Relaxed structures: Ti3Rh

In Ti3Rh, one Ti atom in 24 (site 1 of 2) was replaced by Zr, Nb or Ta. All runs used one cell of 32 atoms, in which the atoms and the lattice relaxed.

Zr substituting for Ti (site 1 of 2) in Ti3Rh (Cmcm), 1 in 24, relaxed in r2SCAN:
{"group": "Fmm2", "cell": {"a": 8.819, "b": 12.841, "c": 17.84}, "sites": [["Rh", "4a", 0, 0, 0.0605], ["Rh", "4a", 0, 0, 0.56], ["Rh", "8b", 0.25, 0.25, 0.4401], ["Rh", "8c", 0, 0.2487, 0.8104], ["Rh", "8d", 0.2478, 0, 0.6883], ["Ti", "4a", 0, 0, 0.824], ["Ti", "8b", 0.25, 0.25, 0.1761], ["Ti", "8c", 0, 0.1201, 0.6871], ["Ti", "8c", 0, 0.1215, 0.1861], ["Ti", "8c", 0, 0.1292, 0.9382], ["Ti", "8c", 0, 0.1309, 0.4393], ["Ti", "8c", 0, 0.2499, 0.5736], ["Ti", "8d", 0.2469, 0, 0.9275], ["Ti", "16e", 0.2448, 0.1313, 0.8127], ["Ti", "16e", 0.25, 0.1205, 0.5626], ["Zr", "4a", 0, 0, 0.3208]]}

Zr substituting for Ti (site 1 of 2) in Ti3Rh (Cmcm), 1 in 24, relaxed in PBEsol:
{"group": "Fmm2", "cell": {"a": 8.791, "b": 12.694, "c": 17.599}, "sites": [["Rh", "4a", 0, 0, 0.0609], ["Rh", "4a", 0, 0, 0.5603], ["Rh", "8b", 0.25, 0.25, 0.4396], ["Rh", "8c", 0, 0.2487, 0.8107], ["Rh", "8d", 0.2477, 0, 0.6881], ["Ti", "4a", 0, 0, 0.823], ["Ti", "8b", 0.25, 0.25, 0.1772], ["Ti", "8c", 0, 0.1208, 0.6875], ["Ti", "8c", 0, 0.1223, 0.1865], ["Ti", "8c", 0, 0.1286, 0.9387], ["Ti", "8c", 0, 0.1305, 0.4396], ["Ti", "8c", 0, 0.2498, 0.5725], ["Ti", "8d", 0.2464, 0, 0.9287], ["Ti", "16e", 0.2452, 0.1304, 0.8122], ["Ti", "16e", 0.2498, 0.1212, 0.0622], ["Zr", "4a", 0, 0, 0.32]]}

Nb substituting for Ti (site 1 of 2) in Ti3Rh (Cmcm), 1 in 24, relaxed in r2SCAN:
{"group": "Fmm2", "cell": {"a": 8.818, "b": 12.786, "c": 17.762}, "sites": [["Nb", "4a", 0, 0, 0.3199], ["Rh", "4a", 0, 0, 0.0614], ["Rh", "4a", 0, 0, 0.5592], ["Rh", "8b", 0.25, 0.25, 0.4395], ["Rh", "8c", 0, 0.2487, 0.8107], ["Rh", "8d", 0.247, 0, 0.6889], ["Ti", "4a", 0, 0, 0.8237], ["Ti", "8b", 0.25, 0.25, 0.1765], ["Ti", "8c", 0, 0.1206, 0.1883], ["Ti", "8c", 0, 0.1206, 0.6877], ["Ti", "8c", 0, 0.1264, 0.4368], ["Ti", "8c", 0, 0.1321, 0.938], ["Ti", "8c", 0, 0.2493, 0.5737], ["Ti", "8d", 0.2409, 0, 0.9284], ["Ti", "16e", 0.2485, 0.1208, 0.0623], ["Ti", "16e", 0.2491, 0.1287, 0.8124]]}

Nb substituting for Ti (site 1 of 2) in Ti3Rh (Cmcm), 1 in 24, relaxed in PBEsol:
{"group": "Fmm2", "cell": {"a": 8.779, "b": 12.647, "c": 17.542}, "sites": [["Nb", "4a", 0, 0, 0.3184], ["Rh", "4a", 0, 0, 0.0616], ["Rh", "4a", 0, 0, 0.5595], ["Rh", "8b", 0.25, 0.25, 0.4392], ["Rh", "8c", 0, 0.2486, 0.811], ["Rh", "8d", 0.247, 0, 0.6885], ["Ti", "4a", 0, 0, 0.823], ["Ti", "8b", 0.25, 0.25, 0.1777], ["Ti", "8c", 0, 0.1211, 0.1885], ["Ti", "8c", 0, 0.1212, 0.688], ["Ti", "8c", 0, 0.1262, 0.4369], ["Ti", "8c", 0, 0.1311, 0.9387], ["Ti", "8c", 0, 0.2491, 0.5726], ["Ti", "8d", 0.2415, 0, 0.9294], ["Ti", "16e", 0.2487, 0.1215, 0.062], ["Ti", "16e", 0.2496, 0.128, 0.8121]]}

Ta substituting for Ti (site 1 of 2) in Ti3Rh (Cmcm), 1 in 24, relaxed in r2SCAN:
{"group": "Fmm2", "cell": {"a": 8.816, "b": 12.791, "c": 17.773}, "sites": [["Rh", "4a", 0, 0, 0.0606], ["Rh", "4a", 0, 0, 0.5599], ["Rh", "8b", 0.25, 0.25, 0.4397], ["Rh", "8c", 0, 0.2491, 0.8106], ["Rh", "8d", 0.2483, 0, 0.6891], ["Ta", "4a", 0, 0, 0.321], ["Ti", "4a", 0, 0, 0.8237], ["Ti", "8b", 0.25, 0.25, 0.1764], ["Ti", "8c", 0, 0.1206, 0.6876], ["Ti", "8c", 0, 0.1208, 0.1878], ["Ti", "8c", 0, 0.1284, 0.4377], ["Ti", "8c", 0, 0.1302, 0.9381], ["Ti", "8c", 0, 0.2497, 0.5737], ["Ti", "8d", 0.2459, 0, 0.9273], ["Ti", "16e", 0.2484, 0.1294, 0.8123], ["Ti", "16e", 0.2492, 0.1208, 0.0624]]}

Ta substituting for Ti (site 1 of 2) in Ti3Rh (Cmcm), 1 in 24, relaxed in PBEsol:
{"group": "Fmm2", "cell": {"a": 8.777, "b": 12.657, "c": 17.551}, "sites": [["Rh", "4a", 0, 0, 0.0611], ["Rh", "4a", 0, 0, 0.5601], ["Rh", "8b", 0.25, 0.25, 0.4393], ["Rh", "8c", 0, 0.2491, 0.811], ["Rh", "8d", 0.2482, 0, 0.6888], ["Ta", "4a", 0, 0, 0.3198], ["Ti", "4a", 0, 0, 0.8228], ["Ti", "8b", 0.25, 0.25, 0.1774], ["Ti", "8c", 0, 0.1211, 0.6879], ["Ti", "8c", 0, 0.1214, 0.1881], ["Ti", "8c", 0, 0.1277, 0.4378], ["Ti", "8c", 0, 0.1297, 0.9387], ["Ti", "8c", 0, 0.2494, 0.5726], ["Ti", "8d", 0.2454, 0, 0.9284], ["Ti", "16e", 0.2487, 0.1287, 0.812], ["Ti", "16e", 0.2491, 0.1215, 0.062]]}
